Relaxed structures: Sc3InO

In Sc3InO, every In atom was replaced by Al or Ga. Each began in the structure of Sc3InO, and the atoms and the lattice relaxed within its symmetry.

Sc3InO (Pmmm), relaxed in PBEsol (our DFT code):
{"group": "Pmmm", "cell": {"a": 3.308, "b": 4.269, "c": 6.195}, "sites": [["In", "1c", 0, 0, 0.5], ["O", "1e", 0, 0.5, 0], ["Sc", "1a", 0, 0, 0], ["Sc", "2t", 0.5, 0.5, 0.2417]]}

Sc3InO (Pmmm), relaxed in rev-vdW-DF2 (VASP):
{"group": "Pmmm", "cell": {"a": 3.337, "b": 4.293, "c": 6.225}, "sites": [["In", "1c", 0, 0, 0.5], ["O", "1e", 0, 0.5, 0], ["Sc", "1a", 0, 0, 0], ["Sc", "2t", 0.5, 0.5, 0.2426]]}

Sc3InO (Pmmm), relaxed in MS2 (VASP):
{"group": "Pmmm", "cell": {"a": 3.353, "b": 4.294, "c": 6.262}, "sites": [["In", "1c", 0, 0, 0.5], ["O", "1e", 0, 0.5, 0], ["Sc", "1a", 0, 0, 0], ["Sc", "2t", 0.5, 0.5, 0.2441]]}

Sc3InO (Pmmm), relaxed in r2SCAN-L (VASP):
{"group": "Pmmm", "cell": {"a": 3.353, "b": 4.298, "c": 6.256}, "sites": [["In", "1c", 0, 0, 0.5], ["O", "1e", 0, 0.5, 0], ["Sc", "1a", 0, 0, 0], ["Sc", "2t", 0.5, 0.5, 0.2427]]}

Sc3AlO (Pmmm), relaxed in rev-vdW-DF2 (VASP):
{"group": "Pmmm", "cell": {"a": 3.261, "b": 4.256, "c": 6.128}, "sites": [["Al", "1c", 0, 0, 0.5], ["O", "1e", 0, 0.5, 0], ["Sc", "1a", 0, 0, 0], ["Sc", "2t", 0.5, 0.5, 0.2506]]}

Sc3AlO (Pmmm), relaxed in MS2 (VASP):
{"group": "Pmmm", "cell": {"a": 3.293, "b": 4.264, "c": 6.159}, "sites": [["Al", "1c", 0, 0, 0.5], ["O", "1e", 0, 0.5, 0], ["Sc", "1a", 0, 0, 0], ["Sc", "2t", 0.5, 0.5, 0.2513]]}

Sc3AlO (Pmmm), relaxed in r2SCAN-L (VASP):
{"group": "Pmmm", "cell": {"a": 3.268, "b": 4.246, "c": 6.142}, "sites": [["Al", "1c", 0, 0, 0.5], ["O", "1e", 0, 0.5, 0], ["Sc", "1a", 0, 0, 0], ["Sc", "2t", 0.5, 0.5, 0.2518]]}

Sc3GaO (Pmmm), relaxed in rev-vdW-DF2 (VASP):
{"group": "Pmmm", "cell": {"a": 3.279, "b": 4.219, "c": 6.026}, "sites": [["Ga", "1c", 0, 0, 0.5], ["O", "1e", 0, 0.5, 0], ["Sc", "1a", 0, 0, 0], ["Sc", "2t", 0.5, 0.5, 0.2527]]}

Sc3GaO (Pmmm), relaxed in MS2 (VASP):
{"group": "Pmmm", "cell": {"a": 3.294, "b": 4.227, "c": 6.053}, "sites": [["Ga", "1c", 0, 0, 0.5], ["O", "1e", 0, 0.5, 0], ["Sc", "1a", 0, 0, 0], ["Sc", "2t", 0.5, 0.5, 0.2544]]}

Sc3GaO (Pmmm), relaxed in r2SCAN-L (VASP):
{"group": "Pmmm", "cell": {"a": 3.297, "b": 4.213, "c": 6.042}, "sites": [["Ga", "1c", 0, 0, 0.5], ["O", "1e", 0, 0.5, 0], ["Sc", "1a", 0, 0, 0], ["Sc", "2t", 0.5, 0.5, 0.253]]}

Sc3AlO (Pmmm), held on the lattice of Sc3InO, relaxed in r2SCAN (our DFT code):
{"group": "Pmmm", "cell": {"a": 3.355, "b": 4.291, "c": 6.257}, "sites": [["Al", "1c", 0, 0, 0.5], ["O", "1e", 0, 0.5, 0], ["Sc", "1a", 0, 0, 0], ["Sc", "2t", 0.5, 0.5, 0.2476]]}

Sc3AlO (Pmmm), held on the lattice of Sc3InO, relaxed in PBEsol (our DFT code):
{"group": "Pmmm", "cell": {"a": 3.308, "b": 4.269, "c": 6.195}, "sites": [["Al", "1c", 0, 0, 0.5], ["O", "1e", 0, 0.5, 0], ["Sc", "1a", 0, 0, 0], ["Sc", "2t", 0.5, 0.5, 0.2467]]}

Sc3AlO (Pmmm), held on the lattice of Sc3InO, relaxed in rev-vdW-DF2 (VASP):
{"group": "Pmmm", "cell": {"a": 3.337, "b": 4.293, "c": 6.226}, "sites": [["Al", "1c", 0, 0, 0.5], ["O", "1e", 0, 0.5, 0], ["Sc", "1a", 0, 0, 0], ["Sc", "2t", 0.5, 0.5, 0.2479]]}

Sc3AlO (Pmmm), held on the lattice of Sc3InO, relaxed in MS2 (VASP):
{"group": "Pmmm", "cell": {"a": 3.353, "b": 4.294, "c": 6.262}, "sites": [["Al", "1c", 0, 0, 0.5], ["O", "1e", 0, 0.5, 0], ["Sc", "1a", 0, 0, 0], ["Sc", "2t", 0.5, 0.5, 0.2492]]}

Sc3AlO (Pmmm), held on the lattice of Sc3InO, relaxed in r2SCAN-L (VASP):
{"group": "Pmmm", "cell": {"a": 3.353, "b": 4.298, "c": 6.256}, "sites": [["Al", "1c", 0, 0, 0.5], ["O", "1e", 0, 0.5, 0], ["Sc", "1a", 0, 0, 0], ["Sc", "2t", 0.5, 0.5, 0.2489]]}
